Crystal record: TiTa2Fe3 (P4/mmm)

The starting structure is a calculated one from the Alexandria database (agm003435894).

PBEsol: plane-wave DFT (VASP), gave the structure
MACE-MPA-0: machine-learned potential, relaxed for itself

Computing times, on virtual CPUs of a shared AMD EPYC server
Method | k-points | One run
PBEsol (VASP) | 13×13×5 | not given
r2SCAN (our DFT code) | 13×13×5 | 3.2 min on 2 CPUs
mBEEF (VASP) | 13×13×5 | not given
MACE-MPA-0 | n/a | under 1 s on 1 CPU
PBEsol+DMFT (w2dynamics) | 16×16×6 | not given
One run is the wall time to compute the 6-atom cell from scratch, at fixed geometry with those k-points, plus any analysis of its bands, orbitals and charges, which differs between methods. DMFT's k-points and times are for primitive cells, which can have fewer atoms, and one run covers its bands and all the iterations of its loop.

The anisotropy is the energy with the spins across an axis, as a mean over such directions, less that with them along it. Here that axis is the crystal's main axis of symmetry. It is the spin-orbit part alone, with no dipolar or shape energy, for a perfectly ordered crystal at 0 K, from the magnetic force theorem on a finer k-mesh than the one listed (in the first method, 22×22×7). In tests on 17 metals, PBEsol gave the measured sign for 16, but came within a factor of two for only 10. Bulk TiTa2Fe3 was computed with parallel spins. At its relaxed geometry under PBEsol, one antiparallel start ends about 25 meV per magnetic atom higher, and no other order was tried.

Property | PBEsol | MACE-MPA-0
Formation energy (eV/atom) | −0.273 | −0.231
Spin moment per atom (μB) | 0.28 | n/a
Volume per atom (Å³) | 13.40 | 13.85
Magnetocrystalline anisotropy (positive for an easy axis), in meV/atom | −0.002 | n/a

It has no band gap in PBEsol, and the states at the Fermi level are mainly Fe d and Ta d. The hybrid HSE06 in our DFT code has no result, as its electronic state failed the program's own checks. Dynamical mean-field theory (PBEsol+DMFT in w2dynamics; U = 6.6 eV and J = 0.82 eV on Fe d; U = 3.7 eV and J = 0.57 eV on Ti d) describes the paramagnet at 600 K. Such results depend on U and J. The paramagnet is a metal whose quasiparticles are damped, so its mass enhancement is rough. It has a mass enhancement of 1.8 and unscreened d moments of up to 0.8 μB.

At 0 K, PBEsol finds no imaginary vibration at the zone centre.

data_TiTa2Fe3
_symmetry_space_group_name_H-M 'P4/mmm'
_symmetry_Int_Tables_number 123
_cell_length_a 2.991
_cell_length_b 2.991
_cell_length_c 8.986
_cell_angle_alpha 90
_cell_angle_beta 90
_cell_angle_gamma 90
loop_
_atom_site_label
_atom_site_fract_x
_atom_site_fract_y
_atom_site_fract_z
Ti1 0 0 0
Fe1 0.5 0.5 0.5
Fe2 0.5 0.5 0.1615
Ta1 0 0 0.3293